Relaxed structures: In2Ga4PAs5

In In2Ga4PAs5, one In atom in 6 (next to 2 As and 2 P) was replaced by Al, Sn or Pb. All runs used one cell of 36 atoms, in which the atoms and the lattice relaxed.

In2Ga4PAs5 (Cm), relaxed in r2SCAN:
{"group": "Cm", "cell": {"a": 13.536, "b": 4.08, "c": 11.595, "beta": 115.31}, "sites": [["As", "2a", 0.1621, 0, 0.9586], ["As", "2a", 0.1707, 0, 0.4448], ["As", "2a", 0.3275, 0.5, 0.2806], ["As", "2a", 0.332, 0.5, 0.8062], ["As", "2a", 0.4971, 0, 0.1239], ["Ga", "2a", 0.164, 0.5, 0.838], ["Ga", "2a", 0.1649, 0.5, 0.3234], ["Ga", "2a", 0.3299, 0, 0.1611], ["Ga", "2a", 0.4996, 0.5, 0.0047], ["In", "2a", 0.0029, 0, 0.5017], ["In", "2a", 0.3378, 0, 0.6701], ["P", "2a", 0.0115, 0.5, 0.637]]}

In2Ga4PAs5 (Cm), relaxed in PBEsol:
{"group": "Cm", "cell": {"a": 13.504, "b": 4.072, "c": 11.561, "beta": 115.3}, "sites": [["As", "2a", 0.1622, 0, 0.9584], ["As", "2a", 0.1706, 0, 0.4452], ["As", "2a", 0.3276, 0.5, 0.2809], ["As", "2a", 0.332, 0.5, 0.8059], ["As", "2a", 0.497, 0, 0.1239], ["Ga", "2a", 0.1639, 0.5, 0.8377], ["Ga", "2a", 0.1648, 0.5, 0.3236], ["Ga", "2a", 0.3301, 0, 0.1612], ["Ga", "2a", 0.4997, 0.5, 0.0047], ["In", "2a", 0.0028, 0, 0.5019], ["In", "2a", 0.338, 0, 0.67], ["P", "2a", 0.0113, 0.5, 0.6366]]}

Al substituting for In (next to 2 As and 2 P) in In2Ga4PAs5 (Cm), 1 in 6, relaxed in r2SCAN:
36
Lattice="6.744 -6.096 -0.0077 6.744 6.096 -0.0077 -4.9166 0 10.4339" pbc="T T T"
Ga 6.721 -2.031 0.041
Ga -0.023 -0.001 0.049
Ga 6.714 2.032 0.041
As 6.116 -4.064 1.295
As 6.087 -0.003 1.287
As 6.087 4.067 1.287
Ga 10.395 -2.038 1.697
Ga 3.651 0.006 1.705
Ga 10.413 2.032 1.675
As 3.012 -2.044 2.933
As 9.756 0.012 2.925
As 3.1 2.032 3.041
Ga 7.344 0.018 3.381
Ga 0.666 2.032 3.386
Ga 7.344 4.046 3.381
As 6.854 -2.033 4.632
As 0.11 0.001 4.64
As 6.713 2.032 4.657
In 4.311 -2.01 5.226
In -2.433 -0.022 5.234
Al 4.316 2.032 5.246
P 3.749 -4.064 6.626
P 3.811 0.107 6.566
P 3.811 3.957 6.566
In 1.233 -4.064 6.964
In 1.296 0.02 6.969
In 1.296 4.044 6.969
As 0.536 -2.018 8.395
As 7.28 -0.014 8.387
As 0.509 2.032 8.403
Ga 4.823 -4.064 8.728
Ga 4.851 0.012 8.705
Ga 4.851 4.053 8.705
As 4.223 -2.026 9.99
As -2.521 -0.006 9.998
As 4.23 2.032 9.989

Al substituting for In (next to 2 As and 2 P) in In2Ga4PAs5 (Cm), 1 in 6, relaxed in PBEsol:
36
Lattice="6.7293 -6.0836 -0.007 6.7293 6.0836 -0.007 -4.9048 0 10.4078" pbc="T T T"
Ga 6.708 -2.027 0.041
Ga -0.021 -0.001 0.048
Ga 6.701 2.028 0.041
As 6.102 -4.056 1.291
As 6.073 -0.003 1.284
As 6.073 4.058 1.284
Ga 10.372 -2.035 1.694
Ga 3.643 0.007 1.701
Ga 10.392 2.028 1.673
As 3.007 -2.039 2.928
As 9.736 0.011 2.921
As 3.092 2.028 3.033
Ga 7.327 0.018 3.376
Ga 0.663 2.028 3.378
Ga 7.327 4.037 3.376
As 6.837 -2.029 4.624
As 0.108 0.001 4.631
As 6.7 2.028 4.649
In 4.3 -2.006 5.216
In -2.429 -0.022 5.223
Al 4.303 2.028 5.236
P 3.739 -4.056 6.605
P 3.802 0.103 6.551
P 3.802 3.953 6.551
In 1.234 -4.056 6.946
In 1.297 0.02 6.951
In 1.297 4.035 6.951
As 0.537 -2.013 8.371
As 7.266 -0.015 8.364
As 0.509 2.028 8.38
Ga 4.812 -4.056 8.704
Ga 4.841 0.01 8.683
Ga 4.841 4.045 8.683
As 4.216 -2.022 9.965
As -2.513 -0.006 9.972
As 4.223 2.028 9.965

Sn substituting for In (next to 2 As and 2 P) in In2Ga4PAs5 (Cm), 1 in 6, relaxed in r2SCAN:
36
Lattice="6.7784 -6.1279 0.0026 6.7784 6.1279 0.0026 -4.9256 0 10.552" pbc="T T T"
Ga 6.751 -2.042 0.057
Ga 13.529 0 0.06
Ga 6.751 2.043 0.054
As 6.121 -4.085 1.308
As 6.13 0 1.313
As 6.13 4.086 1.313
Ga 10.455 -2.024 1.678
Ga 3.677 -0.019 1.675
Ga 10.452 2.043 1.705
As 3.03 2.043 2.888
As 3.054 -2.044 2.966
As 9.833 0.001 2.969
Ga 7.401 -4.085 3.404
Ga 7.414 -0.014 3.41
Ga 7.414 4.099 3.41
As 6.908 -2.048 4.703
As 0.129 0.005 4.701
As 6.925 2.043 4.711
In 4.347 -2.048 5.286
In -2.431 0.005 5.284
Sn 4.323 2.043 5.273
P 3.799 -4.085 6.725
P 3.81 -0.007 6.75
P 3.81 4.092 6.75
In 1.283 -4.085 7.098
In 1.274 0.008 7.075
In 1.274 4.077 7.075
As 0.54 -2.036 8.518
As 7.319 -0.007 8.52
As 0.532 2.043 8.52
Ga 4.873 -4.085 8.842
Ga 4.885 0.004 8.864
Ga 4.885 4.082 8.864
As 4.252 -2.044 10.113
As -2.526 0.001 10.11
As 4.257 2.043 10.128

Sn substituting for In (next to 2 As and 2 P) in In2Ga4PAs5 (Cm), 1 in 6, relaxed in PBEsol:
36
Lattice="6.7704 -6.1179 -0.0016 6.7704 6.1179 -0.0016 -4.9264 0 10.5056" pbc="T T T"
Ga 6.747 -2.039 0.054
Ga -0.024 0 0.055
Ga 6.746 2.039 0.051
As 6.117 -4.079 1.298
As 6.12 -0.001 1.3
As 6.12 4.079 1.3
Ga 10.446 -2.017 1.672
Ga 3.675 -0.023 1.673
Ga 10.444 2.039 1.691
As 3.026 2.039 2.892
As 3.045 -2.045 2.953
As 9.816 0.005 2.951
Ga 7.387 -4.079 3.396
Ga 7.401 -0.017 3.39
Ga 7.401 4.095 3.39
As 6.891 -2.043 4.682
As 0.12 0.004 4.683
As 6.914 2.039 4.684
Sn 4.325 2.039 5.248
In 4.337 -2.047 5.258
In -2.434 0.007 5.26
P 3.785 -4.079 6.686
P 3.796 -0.006 6.703
P 3.796 4.085 6.703
In 1.271 0.012 7.04
In 1.271 4.067 7.04
In 1.281 -4.079 7.065
As 0.537 -2.03 8.472
As 7.307 -0.009 8.471
As 0.523 2.039 8.478
Ga 4.859 -4.079 8.795
Ga 4.877 0.006 8.816
Ga 4.877 4.072 8.816
As 4.24 -2.041 10.06
As -2.53 0.002 10.062
As 4.245 2.039 10.075

Pb substituting for In (next to 2 As and 2 P) in In2Ga4PAs5 (Cm), 1 in 6, relaxed in r2SCAN:
36
Lattice="6.7912 -6.1362 -0.0052 6.7912 6.1362 -0.0052 -4.9469 0 10.5676" pbc="T T T"
Ga 6.759 -2.045 0.046
Ga 13.55 -0.001 0.04
Ga 6.764 2.045 0.045
As 6.113 -4.091 1.294
As 6.147 0.003 1.307
As 6.147 4.088 1.307
Ga 10.481 -2.031 1.655
Ga 3.69 -0.015 1.66
Ga 10.462 2.045 1.695
As 2.985 2.045 2.804
As 3.078 -2.033 2.961
As 9.869 -0.012 2.956
Ga 7.396 -4.091 3.387
Ga 0.662 -2.03 3.405
Ga 7.454 -0.016 3.399
As 6.917 -2.048 4.697
As 0.126 0.003 4.702
As 7.03 2.045 4.685
In 4.354 -2.055 5.299
In -2.437 0.009 5.304
Pb 4.323 2.045 5.258
P 3.813 -4.091 6.733
P 3.775 -0.079 6.805
P 3.775 4.17 6.805
In 1.296 -4.091 7.104
In 1.254 -0.007 7.091
In 1.254 4.098 7.091
As 0.511 -2.05 8.529
As 7.302 0.005 8.524
As 0.524 2.045 8.526
Ga 4.881 -4.091 8.849
Ga 4.871 -0.003 8.881
Ga 4.871 4.094 8.881
As 4.246 -2.048 10.119
As -2.546 0.003 10.124
As 4.242 2.045 10.136

Pb substituting for In (next to 2 As and 2 P) in In2Ga4PAs5 (Cm), 1 in 6, relaxed in PBEsol:
36
Lattice="6.7736 -6.1261 -0.0021 6.7736 6.1261 -0.0021 -4.9293 0 10.5353" pbc="T T T"
Ga 13.517 -0.001 0.048
Ga 6.746 2.042 0.047
Ga 6.743 -2.041 0.05
As 6.102 -4.084 1.294
As 6.131 0.003 1.304
As 6.131 4.081 1.304
Ga 10.455 -2.024 1.66
Ga 3.682 -0.018 1.662
Ga 10.437 2.042 1.696
As 2.985 2.042 2.815
As 3.067 -2.033 2.958
As 9.84 -0.009 2.956
Ga 7.375 -4.084 3.389
Ga 0.652 -2.023 3.396
Ga 7.426 -0.019 3.394
As 6.897 -2.045 4.691
As 0.124 0.003 4.693
As 7.017 2.042 4.679
Pb 4.326 2.042 5.247
In 4.341 -2.054 5.284
In -2.432 0.012 5.286
P 3.8 -4.084 6.712
P 3.771 -0.074 6.775
P 3.771 4.158 6.775
In 1.293 -4.084 7.09
In 1.256 -0.004 7.067
In 1.256 4.088 7.067
As 0.519 -2.043 8.502
As 7.292 0.001 8.5
As 0.528 2.042 8.498
Ga 4.87 -4.084 8.822
Ga 4.864 -0.001 8.854
Ga 4.864 4.085 8.854
As 4.24 -2.046 10.09
As -2.533 0.004 10.092
As 4.238 2.042 10.108
